Relaxed structures: Cd4ZnS4Se

Biaxial strain was applied to Cd4ZnS4Se in the (0001) plane. Positive strain is tensile. Indices refer to the conventional cell of the ordered crystal (R3m). The atoms and the rest of the lattice relaxed, so that the only stress is the imposed one.

Cd4ZnS4Se (R3m), relaxed in rev-vdW-DF2 (CP2K):
{"group": "R3m", "cell": {"a": 4.157, "c": 51.012}, "sites": [["Cd", "3a", 0, 0, 0.4], ["Cd", "3a", 0, 0, 0.5984], ["Cd", "3a", 0, 0, 0.801], ["Cd", "3a", 0, 0, 0.9992], ["S", "3a", 0, 0, 0.0493], ["S", "3a", 0, 0, 0.248], ["S", "3a", 0, 0, 0.4502], ["S", "3a", 0, 0, 0.6485], ["Se", "3a", 0, 0, 0.8534], ["Zn", "3a", 0, 0, 0.202]]}

Cd4ZnS4Se (R3m), +1.2% biaxial strain in the (0001) plane, relaxed in r2SCAN (our DFT code):
{"group": "R3m", "cell": {"a": 4.172, "c": 50.123}, "sites": [["Cd", "3a", 0, 0, 0.0011], ["Cd", "3a", 0, 0, 0.1993], ["Cd", "3a", 0, 0, 0.4019], ["Cd", "3a", 0, 0, 0.6003], ["S", "3a", 0, 0, 0.3512], ["S", "3a", 0, 0, 0.5495], ["S", "3a", 0, 0, 0.7518], ["S", "3a", 0, 0, 0.9503], ["Se", "3a", 0, 0, 0.1463], ["Zn", "3a", 0, 0, 0.7983]]}

Cd4ZnS4Se (R3m), +1.2% biaxial strain in the (0001) plane, relaxed in PBEsol (our DFT code):
{"group": "R3m", "cell": {"a": 4.138, "c": 49.676}, "sites": [["Cd", "3a", 0, 0, 0.3997], ["Cd", "3a", 0, 0, 0.5982], ["Cd", "3a", 0, 0, 0.8005], ["Cd", "3a", 0, 0, 0.9989], ["S", "3a", 0, 0, 0.0497], ["S", "3a", 0, 0, 0.2483], ["S", "3a", 0, 0, 0.4505], ["S", "3a", 0, 0, 0.6489], ["Se", "3a", 0, 0, 0.8536], ["Zn", "3a", 0, 0, 0.2017]]}

Cd4ZnS4Se (R3m), +1.2% biaxial strain in the (0001) plane, relaxed in rev-vdW-DF2 (CP2K):
{"group": "R3m", "cell": {"a": 4.207, "c": 50.483}, "sites": [["Cd", "3a", 0, 0, 0.0011], ["Cd", "3a", 0, 0, 0.1995], ["Cd", "3a", 0, 0, 0.4019], ["Cd", "3a", 0, 0, 0.6003], ["S", "3a", 0, 0, 0.3511], ["S", "3a", 0, 0, 0.5496], ["S", "3a", 0, 0, 0.7516], ["S", "3a", 0, 0, 0.9504], ["Se", "3a", 0, 0, 0.1463], ["Zn", "3a", 0, 0, 0.7982]]}

Cd4ZnS4Se (R3m), +2.4% biaxial strain in the (0001) plane, relaxed in r2SCAN (our DFT code):
{"group": "R3m", "cell": {"a": 4.222, "c": 49.626}, "sites": [["Cd", "3a", 0, 0, 0.0014], ["Cd", "3a", 0, 0, 0.1997], ["Cd", "3a", 0, 0, 0.4022], ["Cd", "3a", 0, 0, 0.6006], ["S", "3a", 0, 0, 0.3508], ["S", "3a", 0, 0, 0.5493], ["S", "3a", 0, 0, 0.7514], ["S", "3a", 0, 0, 0.95], ["Se", "3a", 0, 0, 0.1461], ["Zn", "3a", 0, 0, 0.7984]]}

Cd4ZnS4Se (R3m), +2.4% biaxial strain in the (0001) plane, relaxed in PBEsol (our DFT code):
{"group": "R3m", "cell": {"a": 4.187, "c": 49.184}, "sites": [["Cd", "3a", 0, 0, 0.3993], ["Cd", "3a", 0, 0, 0.5979], ["Cd", "3a", 0, 0, 0.8001], ["Cd", "3a", 0, 0, 0.9986], ["S", "3a", 0, 0, 0.05], ["S", "3a", 0, 0, 0.2487], ["S", "3a", 0, 0, 0.4507], ["S", "3a", 0, 0, 0.6493], ["Se", "3a", 0, 0, 0.8538], ["Zn", "3a", 0, 0, 0.2015]]}

Cd4ZnS4Se (R3m), +2.4% biaxial strain in the (0001) plane, relaxed in rev-vdW-DF2 (CP2K):
{"group": "R3m", "cell": {"a": 4.256, "c": 49.981}, "sites": [["Cd", "3a", 0, 0, 0.3992], ["Cd", "3a", 0, 0, 0.5979], ["Cd", "3a", 0, 0, 0.8001], ["Cd", "3a", 0, 0, 0.9985], ["S", "3a", 0, 0, 0.0499], ["S", "3a", 0, 0, 0.2489], ["S", "3a", 0, 0, 0.4506], ["S", "3a", 0, 0, 0.6492], ["Se", "3a", 0, 0, 0.8539], ["Zn", "3a", 0, 0, 0.2018]]}

Cd4ZnS4Se (R3m), +3.6% biaxial strain in the (0001) plane, relaxed in r2SCAN (our DFT code):
{"group": "R3m", "cell": {"a": 4.271, "c": 49.143}, "sites": [["Cd", "3a", 0, 0, 0.0017], ["Cd", "3a", 0, 0, 0.2001], ["Cd", "3a", 0, 0, 0.4025], ["Cd", "3a", 0, 0, 0.601], ["S", "3a", 0, 0, 0.3505], ["S", "3a", 0, 0, 0.549], ["S", "3a", 0, 0, 0.751], ["S", "3a", 0, 0, 0.9498], ["Se", "3a", 0, 0, 0.1459], ["Zn", "3a", 0, 0, 0.7985]]}

Cd4ZnS4Se (R3m), +3.6% biaxial strain in the (0001) plane, relaxed in PBEsol (our DFT code):
{"group": "R3m", "cell": {"a": 4.236, "c": 48.703}, "sites": [["Cd", "3a", 0, 0, 0.399], ["Cd", "3a", 0, 0, 0.5976], ["Cd", "3a", 0, 0, 0.7998], ["Cd", "3a", 0, 0, 0.9983], ["S", "3a", 0, 0, 0.0503], ["S", "3a", 0, 0, 0.2491], ["S", "3a", 0, 0, 0.4509], ["S", "3a", 0, 0, 0.6496], ["Se", "3a", 0, 0, 0.8541], ["Zn", "3a", 0, 0, 0.2014]]}

Cd4ZnS4Se (R3m), +3.6% biaxial strain in the (0001) plane, relaxed in rev-vdW-DF2 (CP2K) (doubtful: the pseudopotential, basis or grid may have caused an error):
{"group": "R3m", "cell": {"a": 4.306, "c": 49.438}, "sites": [["Cd", "3a", 0, 0, 0.3991], ["Cd", "3a", 0, 0, 0.5976], ["Cd", "3a", 0, 0, 0.7998], ["Cd", "3a", 0, 0, 0.9984], ["S", "3a", 0, 0, 0.0504], ["S", "3a", 0, 0, 0.2489], ["S", "3a", 0, 0, 0.4511], ["S", "3a", 0, 0, 0.6496], ["Se", "3a", 0, 0, 0.854], ["Zn", "3a", 0, 0, 0.201]]}

Cd4ZnS4Se (R3m), +3.6% biaxial strain in the (0001) plane, other dimensions held, relaxed in r2SCAN (our DFT code):
{"group": "R3m", "cell": {"a": 4.271, "c": 50.634}, "sites": [["Cd", "3a", 0, 0, 0.0012], ["Cd", "3a", 0, 0, 0.1996], ["Cd", "3a", 0, 0, 0.402], ["Cd", "3a", 0, 0, 0.6005], ["S", "3a", 0, 0, 0.351], ["S", "3a", 0, 0, 0.5495], ["S", "3a", 0, 0, 0.7515], ["S", "3a", 0, 0, 0.9502], ["Se", "3a", 0, 0, 0.1463], ["Zn", "3a", 0, 0, 0.7981]]}

Cd4ZnS4Se (R3m), +3.6% biaxial strain in the (0001) plane, other dimensions held, relaxed in PBEsol (our DFT code):
{"group": "R3m", "cell": {"a": 4.236, "c": 50.182}, "sites": [["Cd", "3a", 0, 0, 0.3995], ["Cd", "3a", 0, 0, 0.5981], ["Cd", "3a", 0, 0, 0.8003], ["Cd", "3a", 0, 0, 0.9988], ["S", "3a", 0, 0, 0.0498], ["S", "3a", 0, 0, 0.2486], ["S", "3a", 0, 0, 0.4505], ["S", "3a", 0, 0, 0.6491], ["Se", "3a", 0, 0, 0.8536], ["Zn", "3a", 0, 0, 0.2018]]}

Cd4ZnS4Se (R3m), +3.6% biaxial strain in the (0001) plane, other dimensions held, relaxed in rev-vdW-DF2 (CP2K):
{"group": "R3m", "cell": {"a": 4.306, "c": 51.012}, "sites": [["Cd", "3a", 0, 0, 0.3995], ["Cd", "3a", 0, 0, 0.5981], ["Cd", "3a", 0, 0, 0.8002], ["Cd", "3a", 0, 0, 0.9987], ["S", "3a", 0, 0, 0.0497], ["S", "3a", 0, 0, 0.2486], ["S", "3a", 0, 0, 0.4505], ["S", "3a", 0, 0, 0.649], ["Se", "3a", 0, 0, 0.8537], ["Zn", "3a", 0, 0, 0.202]]}
